Relaxed structures: Mn2Fe4CoNi5

In Mn2Fe4CoNi5, every Co atom was replaced by Pd or Pt. Each began in the structure of Mn2Fe4CoNi5, and the atoms and the lattice relaxed within its symmetry.

Mn2Fe4PdNi5 (Pmm2), spin-polarized, relaxed in r2SCAN (doubtful):
{"group": "Pmm2", "cell": {"a": 2.651, "b": 3.431, "c": 15.886}, "sites": [["Fe", "1a", 0, 0, 0.1717], ["Fe", "1a", 0, 0, 0.3271], ["Fe", "1a", 0, 0, 0.4822], ["Fe", "1a", 0, 0, 0.8396], ["Mn", "1a", 0, 0, 0.0059], ["Mn", "1a", 0, 0, 0.673], ["Ni", "1d", 0.5, 0.5, 0.0897], ["Ni", "1d", 0.5, 0.5, 0.249], ["Ni", "1d", 0.5, 0.5, 0.4069], ["Ni", "1d", 0.5, 0.5, 0.7584], ["Ni", "1d", 0.5, 0.5, 0.9199], ["Pd", "1d", 0.5, 0.5, 0.5768]]}

Mn2Fe4PtNi5 (Pmm2), spin-polarized, relaxed in r2SCAN (doubtful):
{"group": "Pmm2", "cell": {"a": 2.669, "b": 3.425, "c": 15.892}, "sites": [["Fe", "1a", 0, 0, 0.1717], ["Fe", "1a", 0, 0, 0.3267], ["Fe", "1a", 0, 0, 0.4826], ["Fe", "1a", 0, 0, 0.8396], ["Mn", "1a", 0, 0, 0.0059], ["Mn", "1a", 0, 0, 0.6732], ["Ni", "1d", 0.5, 0.5, 0.0898], ["Ni", "1d", 0.5, 0.5, 0.2488], ["Ni", "1d", 0.5, 0.5, 0.4063], ["Ni", "1d", 0.5, 0.5, 0.7587], ["Ni", "1d", 0.5, 0.5, 0.9198], ["Pt", "1d", 0.5, 0.5, 0.5768]]}
